Zn2SnGeP4 (C2)

Zn2SnGeP4 was derived from Zn2SnGeP4 (I-4) by rearranging the Ge and Sn atoms into a pattern of space group C2.

HSE06: hybrid DFT (VASP), gave the structure
r2SCAN: meta-GGA DFT (VASP), relaxed for itself
SevenNet-l3i5+D3(BJ): machine-learned potential, relaxed for itself

Computing times, on virtual CPUs of a shared Intel Xeon server
Method | k-points | One run
HSE06 (VASP) | 2×2×2 | 21 min on 16 CPUs
r2SCAN (VASP) | 4×4×4 | 11 min on 16 CPUs
SevenNet-l3i5+D3(BJ) | n/a | 1 s on 1 CPU
One run is the wall time to compute the 24-atom cell from scratch, at fixed geometry with those k-points, plus any analysis of its bands, orbitals and charges, which differs between methods. Semilocal runs correct the energies, forces and stresses of HSE06 (VASP) for a coarse k-mesh, and a single run's time leaves them out.

The formation energy's elemental references include orthorhombic P. The HSE06 k-mesh is coarse, which can put its gap about 0.1 eV off.

data_Zn2SnGeP4
_symmetry_space_group_name_H-M 'C2'
_symmetry_Int_Tables_number 5
_cell_length_a 7.871
_cell_length_b 11.025
_cell_length_c 12.463
_cell_angle_alpha 90
_cell_angle_beta 108.39
_cell_angle_gamma 90
loop_
_atom_site_label
_atom_site_fract_x
_atom_site_fract_y
_atom_site_fract_z
P1 0.2563 0.1207 0.006
P2 0.4229 0.1328 0.3292
P3 0.098 0.1292 0.6771
P4 0.085 0.3724 0.1599
P5 0.0763 0.8687 0.1593
P6 0.2534 0.3808 0.4904
Zn1 0 0.9997 0
Zn2 0.1608 0.5012 0.3231
Zn3 0.3293 0.7501 0.1565
Zn4 0 0.7519 0.5
Ge1 0.334 0.2494 0.1639
Sn1 0 0.2519 0.5
Ge2 0 0.4985 0
Sn2 0.1643 0.0011 0.3308

At 0 K, SevenNet-l3i5+D3(BJ) finds no imaginary vibration at the zone centre. In HSE06 another ordering, of space group C2, lies 4 meV/atom lower.

Band gap (eV): HSE06 gives 1.95, r2SCAN gives 1.40
Formation energy (eV/atom): HSE06 gives −0.251, r2SCAN gives −0.267, SevenNet-l3i5+D3(BJ) gives −0.181
Volume per atom (Å³): HSE06 gives 21.38, r2SCAN gives 21.21, SevenNet-l3i5+D3(BJ) gives 20.99
Bulk modulus (GPa): SevenNet-l3i5+D3(BJ) gives 71

In HSE06 the valence edge is mainly P p. Local-orbital LDA in the program GPAW disagrees on the band gap, giving 0.88 eV.